Relaxed structures: C13H10N4S5

Hydrostatic pressure was applied to C13H10N4S5. The atoms and the lattice relaxed at each pressure.

C13H10N4S5 (C2), at 0.5 GPa, relaxed in r2SCAN+D3(BJ) (doubtful: two programs disagree under rVV10):
{"group": "C2", "cell": {"a": 20.563, "b": 5.585, "c": 6.629, "beta": 98.77}, "sites": [["C", "2a", 0, 0.1365, 0], ["C", "4c", 0.0883, 0.2327, 0.416], ["C", "4c", 0.0935, 0.0443, 0.2818], ["C", "4c", 0.1344, 0.2506, 0.593], ["C", "4c", 0.1442, 0.876, 0.3245], ["C", "4c", 0.1835, 0.0792, 0.6394], ["C", "4c", 0.1882, 0.894, 0.5036], ["H", "4c", 0.0491, 0.362, 0.3857], ["H", "4c", 0.055, 0.8386, 0.0408], ["H", "4c", 0.1482, 0.732, 0.2173], ["H", "4c", 0.2173, 0.0934, 0.7802], ["H", "4c", 0.2264, 0.7611, 0.5401], ["N", "4c", 0.0481, 0.9994, 0.1068], ["N", "4c", 0.1314, 0.4487, 0.7319], ["S", "2a", 0, 0.4374, 0], ["S", "4c", 0.0669, 0.6249, 0.6969], ["S", "4c", 0.1925, 0.4901, 0.924]]}

C13H10N4S5 (C2), at 0.5 GPa, relaxed in rVV10 (doubtful: two programs disagree under rVV10):
{"group": "C2", "cell": {"a": 20.565, "b": 5.627, "c": 6.647, "beta": 98.98}, "sites": [["C", "2a", 0, 0.1344, 0], ["C", "4c", 0.0894, 0.2316, 0.4158], ["C", "4c", 0.0948, 0.0428, 0.282], ["C", "4c", 0.1356, 0.2513, 0.5944], ["C", "4c", 0.1461, 0.8756, 0.3266], ["C", "4c", 0.1851, 0.0803, 0.6425], ["C", "4c", 0.1901, 0.8947, 0.5073], ["H", "4c", 0.0499, 0.3604, 0.3839], ["H", "4c", 0.0564, 0.8374, 0.0375], ["H", "4c", 0.1503, 0.7311, 0.2198], ["H", "4c", 0.2189, 0.0951, 0.7846], ["H", "4c", 0.2287, 0.7624, 0.5455], ["N", "4c", 0.049, 0.997, 0.1059], ["N", "4c", 0.1323, 0.4496, 0.7327], ["S", "2a", 0, 0.4353, 0], ["S", "4c", 0.0678, 0.6312, 0.6919], ["S", "4c", 0.193, 0.4887, 0.9314]]}

C13H10N4S5 (C2), at 1 GPa, relaxed in r2SCAN+D3(BJ):
{"group": "C2", "cell": {"a": 20.049, "b": 5.553, "c": 6.627, "beta": 98.2}, "sites": [["C", "2a", 0, 0.1395, 0], ["C", "4c", 0.0888, 0.2354, 0.4157], ["C", "4c", 0.0945, 0.0453, 0.2823], ["C", "4c", 0.1347, 0.2511, 0.5943], ["C", "4c", 0.1457, 0.8738, 0.3269], ["C", "4c", 0.184, 0.0758, 0.6431], ["C", "4c", 0.1893, 0.8896, 0.5077], ["H", "4c", 0.0493, 0.3677, 0.3838], ["H", "4c", 0.0567, 0.8409, 0.0388], ["H", "4c", 0.15, 0.7286, 0.2201], ["H", "4c", 0.2173, 0.0881, 0.7853], ["H", "4c", 0.2277, 0.754, 0.5462], ["N", "4c", 0.0491, 0.0016, 0.1062], ["N", "4c", 0.1316, 0.4505, 0.7324], ["S", "2a", 0, 0.442, 0], ["S", "4c", 0.0661, 0.6297, 0.6971], ["S", "4c", 0.1936, 0.4911, 0.9246]]}

C13H10N4S5 (C2), at 1 GPa, relaxed in rVV10:
{"group": "C2", "cell": {"a": 20.009, "b": 5.601, "c": 6.655, "beta": 98.36}, "sites": [["C", "2a", 0, 0.1382, 0], ["C", "4c", 0.09, 0.2346, 0.4147], ["C", "4c", 0.0961, 0.0446, 0.2815], ["C", "4c", 0.1358, 0.2513, 0.5951], ["C", "4c", 0.1479, 0.8744, 0.3279], ["C", "4c", 0.1852, 0.0757, 0.6459], ["C", "4c", 0.1913, 0.8902, 0.5108], ["H", "4c", 0.0503, 0.3666, 0.3809], ["H", "4c", 0.0583, 0.8408, 0.0352], ["H", "4c", 0.1527, 0.7293, 0.2215], ["H", "4c", 0.2183, 0.0874, 0.7899], ["H", "4c", 0.2298, 0.7547, 0.5513], ["N", "4c", 0.0502, 0.0004, 0.1045], ["N", "4c", 0.1326, 0.4506, 0.7322], ["S", "2a", 0, 0.4402, 0], ["S", "4c", 0.0671, 0.6354, 0.6912], ["S", "4c", 0.1942, 0.4887, 0.9303]]}

C13H10N4S5 (C2), at 2 GPa, relaxed in r2SCAN+D3(BJ):
{"group": "C2", "cell": {"a": 19.294, "b": 5.485, "c": 6.638, "beta": 97.63}, "sites": [["C", "2a", 0, 0.1451, 0], ["C", "4c", 0.0896, 0.2404, 0.4155], ["C", "4c", 0.0962, 0.0474, 0.2831], ["C", "4c", 0.135, 0.2518, 0.5972], ["C", "4c", 0.1481, 0.8704, 0.3312], ["C", "4c", 0.1842, 0.07, 0.6499], ["C", "4c", 0.1909, 0.8823, 0.515], ["H", "4c", 0.05, 0.3779, 0.3806], ["H", "4c", 0.0596, 0.8446, 0.036], ["H", "4c", 0.1531, 0.7234, 0.225], ["H", "4c", 0.2165, 0.0785, 0.7951], ["H", "4c", 0.2294, 0.742, 0.5569], ["N", "4c", 0.0509, 0.0058, 0.105], ["N", "4c", 0.1315, 0.4528, 0.7343], ["S", "2a", 0, 0.451, 0], ["S", "4c", 0.0647, 0.6383, 0.6974], ["S", "4c", 0.1943, 0.4904, 0.9289]]}

C13H10N4S5 (C2), at 2 GPa, relaxed in rVV10:
{"group": "C2", "cell": {"a": 19.344, "b": 5.517, "c": 6.685, "beta": 98.02}, "sites": [["C", "2a", 0, 0.1436, 0], ["C", "4c", 0.0907, 0.2399, 0.4142], ["C", "4c", 0.0976, 0.0468, 0.2823], ["C", "4c", 0.1358, 0.2522, 0.5975], ["C", "4c", 0.1501, 0.8711, 0.3319], ["C", "4c", 0.1851, 0.0699, 0.6519], ["C", "4c", 0.1926, 0.883, 0.5173], ["H", "4c", 0.0508, 0.3773, 0.3776], ["H", "4c", 0.0609, 0.8434, 0.0334], ["H", "4c", 0.1555, 0.7239, 0.2262], ["H", "4c", 0.2168, 0.0772, 0.7988], ["H", "4c", 0.2312, 0.7427, 0.5608], ["N", "4c", 0.0519, 0.004, 0.1037], ["N", "4c", 0.1321, 0.4532, 0.7338], ["S", "2a", 0, 0.4496, 0], ["S", "4c", 0.0655, 0.6446, 0.6915], ["S", "4c", 0.1944, 0.4884, 0.934]]}
